Relaxed structures: GeSi3C3Sn

In GeSi3C3Sn, one Ge atom in 4 was replaced by Ga, Sb or Pb. All runs used one cell of 32 atoms, in which the atoms and the lattice relaxed.

GeSi3C3Sn (P3m1), relaxed in LDA (VASP):
{"group": "P3m1", "cell": {"a": 3.349, "c": 11.332}, "sites": [["C", "1a", 0, 0, 0.979], ["C", "1b", "1/3", "2/3", 0.7666], ["C", "1c", "2/3", "1/3", 0.2454], ["Ge", "1a", 0, 0, 0.4991], ["Si", "1a", 0, 0, 0.2917], ["Si", "1a", 0, 0, 0.8157], ["Si", "1b", "1/3", "2/3", 0.5998], ["Sn", "1c", "2/3", "1/3", 0.0508]]}

Ga substituting for Ge in GeSi3C3Sn (P3m1), 1 in 4, relaxed in LDA (VASP):
{"group": "P3m1", "cell": {"a": 6.635, "c": 11.47}, "sites": [["C", "1a", 0, 0, 0.9791], ["C", "1b", "1/3", "2/3", 0.2444], ["C", "1c", "2/3", "1/3", 0.7668], ["C", "3d", 0, 0.5, 0.9781], ["C", "3d", 0.167, 0.334, 0.7683], ["C", "3d", 0.3346, 0.1673, 0.2432], ["Ga", "1a", 0, 0, 0.4901], ["Ge", "3d", 0.0016, 0.5008, 0.4981], ["Si", "1a", 0, 0, 0.2892], ["Si", "1a", 0, 0, 0.8181], ["Si", "1c", "2/3", "1/3", 0.6018], ["Si", "3d", 0.0001, 0.5001, 0.8171], ["Si", "3d", 0.1632, 0.3265, 0.6043], ["Si", "3d", 0.5003, 0.0007, 0.29], ["Sn", "1b", "1/3", "2/3", 0.0513], ["Sn", "3d", 0.3341, 0.167, 0.0512]]}

Sb substituting for Ge in GeSi3C3Sn (P3m1), 1 in 4, relaxed in LDA (VASP):
{"group": "P3", "cell": {"a": 6.53, "c": 12.01}, "sites": [["C", "1a", 0, 0, 0.9764], ["C", "1b", "1/3", "2/3", 0.2344], ["C", "1c", "2/3", "1/3", 0.7687], ["C", "3d", 0.1662, 0.3325, 0.7784], ["C", "3d", 0.3343, 0.1656, 0.2322], ["C", "3d", 0.5, 0.4982, 0.9774], ["Ge", "3d", 0.4253, 0.4096, 0.4825], ["Sb", "1a", 0, 0, 0.4858], ["Si", "1a", 0, 0, 0.2733], ["Si", "1a", 0, 0, 0.8215], ["Si", "1c", "2/3", "1/3", 0.6062], ["Si", "3d", 0.0001, 0.5015, 0.2792], ["Si", "3d", 0.1708, 0.4212, 0.6276], ["Si", "3d", 0.499, 0.4968, 0.8236], ["Sn", "1b", "1/3", "2/3", 0.0483], ["Sn", "3d", 0.3329, 0.1654, 0.0487]]}

Pb substituting for Ge in GeSi3C3Sn (P3m1), 1 in 4, relaxed in LDA (VASP):
{"group": "P3m1", "cell": {"a": 6.593, "c": 11.786}, "sites": [["C", "1a", 0, 0, 0.9767], ["C", "1b", "1/3", "2/3", 0.2383], ["C", "1c", "2/3", "1/3", 0.7666], ["C", "3d", 0.1662, 0.3325, 0.7751], ["C", "3d", 0.3338, 0.1669, 0.2365], ["C", "3d", 0.5009, 0.0018, 0.978], ["Ge", "3d", 0.5046, 0.0091, 0.4882], ["Pb", "1a", 0, 0, 0.5054], ["Si", "1a", 0, 0, 0.2813], ["Si", "1a", 0, 0, 0.819], ["Si", "1c", "2/3", "1/3", 0.6032], ["Si", "3d", 0.2086, 0.4172, 0.6207], ["Si", "3d", 0.5005, 0.001, 0.2821], ["Si", "3d", 0.5007, 0.0015, 0.8212], ["Sn", "1b", "1/3", "2/3", 0.0486], ["Sn", "3d", 0.3323, 0.1661, 0.0491]]}
